Relaxed structures: HfTiO4

Films of HfTiO4 with (010) faces were cut to different thicknesses. Each has the bulk's composition, and bare surfaces. Indices refer to the conventional cell of the ordered crystal (Pc). On the tetragonal axes of the simpler crystal in which Ti and Hf aren't told apart, (010) is of the type {100}. The in-plane lattice was held at the bulk's, and all atoms relaxed.

The (010) surface of HfTiO4 (Pc), 4.7 Å film, relaxed in PBEsol (VASP):
12
Lattice="5.6359 0.0002 0 -2.2343 5.1368 0 0 0 17.2595" pbc="T T F"
O -0.472 2.038 6.541
O 1.301 4.772 6.553
Ti 3.904 1.148 7.493
Hf -0.119 3.749 7.498
O 3.617 3.11 8.19
O 1.974 0.594 8.275
O 4.792 0.594 8.985
O 0.799 3.11 9.07
Ti 1.087 1.148 9.766
Hf 2.699 3.749 9.762
O 2.346 2.038 10.719
O -1.517 4.772 10.707

The (010) surface of HfTiO4 (Pc), 9.4 Å film, relaxed in PBEsol (VASP):
24
Lattice="5.6359 0.0002 0 -2.2343 5.1368 0 0 0 21.9809" pbc="T T F"
O -0.488 2.064 6.502
O 1.169 4.876 6.488
Ti 3.89 1.195 7.469
Hf -0.166 3.776 7.475
O 3.615 3.095 8.191
O 1.964 0.579 8.365
O 4.884 0.542 8.878
O 0.866 3.048 8.958
Ti 1.006 1.207 9.789
Hf 2.618 3.803 9.791
O 2.433 1.981 10.728
O -1.381 4.656 10.677
O -0.385 1.98 11.253
O 1.437 4.656 11.304
Ti 3.824 1.207 12.192
Hf -0.2 3.803 12.19
O 3.684 3.048 13.023
O 2.066 0.542 13.103
O 4.782 0.579 13.615
O 0.797 3.095 13.79
Ti 1.072 1.195 14.512
Hf 2.652 3.777 14.506
O 2.33 2.064 15.479
O -1.649 4.875 15.492

The (010) surface of HfTiO4 (Pc), 14.2 Å film, relaxed in PBEsol (VASP):
36
Lattice="5.6359 0.0002 0 -2.2343 5.1368 0 0 0 26.7023" pbc="T T F"
O -0.508 2.077 6.496
O 1.15 4.888 6.484
Ti 3.874 1.206 7.466
Hf -0.184 3.787 7.472
O 3.604 3.102 8.197
O 1.947 0.589 8.362
O 4.873 0.545 8.869
O 0.857 3.057 8.951
Ti 0.989 1.226 9.781
Hf 2.599 3.816 9.797
O 2.425 1.982 10.727
O -1.396 4.669 10.674
O -0.404 1.997 11.223
O 1.418 4.669 11.297
Ti 3.819 1.24 12.185
Hf -0.237 3.836 12.179
O 3.702 3.008 13.025
O 2.086 0.54 13.135
O 4.904 0.54 13.567
O 0.884 3.007 13.677
Ti 1.001 1.24 14.518
Hf 2.581 3.836 14.523
O -1.4 4.669 15.405
O 2.414 1.997 15.48
O -0.393 1.982 15.976
O 1.422 4.669 16.028
Ti 3.807 1.226 16.921
Hf -0.219 3.816 16.906
O 2.055 0.545 17.834
O 3.675 3.057 17.752
O 4.765 0.589 18.34
O 0.786 3.102 18.506
Ti 1.056 1.205 19.236
Hf 2.634 3.787 19.23
O 2.31 2.077 20.206
O -1.668 4.888 20.218
